Relaxed structures: KScIn2Br6

Hydrostatic pressure was applied to KScIn2Br6. The atoms and the lattice relaxed at each pressure.

KScIn2Br6 (R3), relaxed in PBEsol (GPAW):
{"group": "R3", "cell": {"a": 7.848, "c": 19.428}, "sites": [["Br", "9b", 0.0316, 0.4143, 0.2333], ["Br", "9b", 0.0753, 0.6842, 0.0753], ["In", "3a", 0, 0, 0.2857], ["In", "3a", 0, 0, 0.7976], ["K", "3a", 0, 0, 0.0023], ["Sc", "3a", 0, 0, 0.4931]]}

KScIn2Br6 (R3), at 1.5 GPa, relaxed in PBEsol (GPAW):
{"group": "R3", "cell": {"a": 7.958, "c": 16.608}, "sites": [["Br", "9b", 0.0113, 0.7461, 0.5989], ["Br", "9b", 0.0846, 0.3659, 0.086], ["In", "3a", 0, 0, 0.2192], ["In", "3a", 0, 0, 0.7402], ["K", "3a", 0, 0, 0.9806], ["Sc", "3a", 0, 0, 0.5007]]}

KScIn2Br6 (R3), at 3 GPa, relaxed in PBEsol (GPAW):
{"group": "R3", "cell": {"a": 8.028, "c": 15.518}, "sites": [["Br", "9b", 0.0319, 0.7521, 0.5936], ["Br", "9b", 0.0854, 0.3867, 0.0722], ["In", "3a", 0, 0, 0.2503], ["In", "3a", 0, 0, 0.7488], ["K", "3a", 0, 0, 0.9995], ["Sc", "3a", 0, 0, 0.4995]]}

KScIn2Br6 (R3), at 3 GPa, relaxed in r2SCAN (VASP):
{"group": "R3", "cell": {"a": 8.115, "c": 15.962}, "sites": [["Br", "9b", 0.0351, 0.7552, 0.5926], ["Br", "9b", 0.0885, 0.3867, 0.0733], ["In", "3a", 0, 0, 0.2512], ["In", "3a", 0, 0, 0.7478], ["K", "3a", 0, 0, 0.9995], ["Sc", "3a", 0, 0, 0.4995]]}

KScIn2Br6 (R3), at 6 GPa, relaxed in PBEsol (GPAW):
{"group": "R3", "cell": {"a": 7.815, "c": 14.99}, "sites": [["Br", "9b", 0.0146, 0.7451, 0.6008], ["Br", "9b", 0.0767, 0.3626, 0.0794], ["In", "3a", 0, 0, 0.2282], ["In", "3a", 0, 0, 0.752], ["K", "3a", 0, 0, 0.9776], ["Sc", "3a", 0, 0, 0.4973]]}

KScIn2Br6 (R3), at 6 GPa, relaxed in r2SCAN (VASP):
{"group": "R3", "cell": {"a": 7.929, "c": 15.297}, "sites": [["Br", "9b", 0.0208, 0.7483, 0.5985], ["Br", "9b", 0.0807, 0.3694, 0.0776], ["In", "3a", 0, 0, 0.2327], ["In", "3a", 0, 0, 0.7527], ["K", "3a", 0, 0, 0.9835], ["Sc", "3a", 0, 0, 0.4981]]}
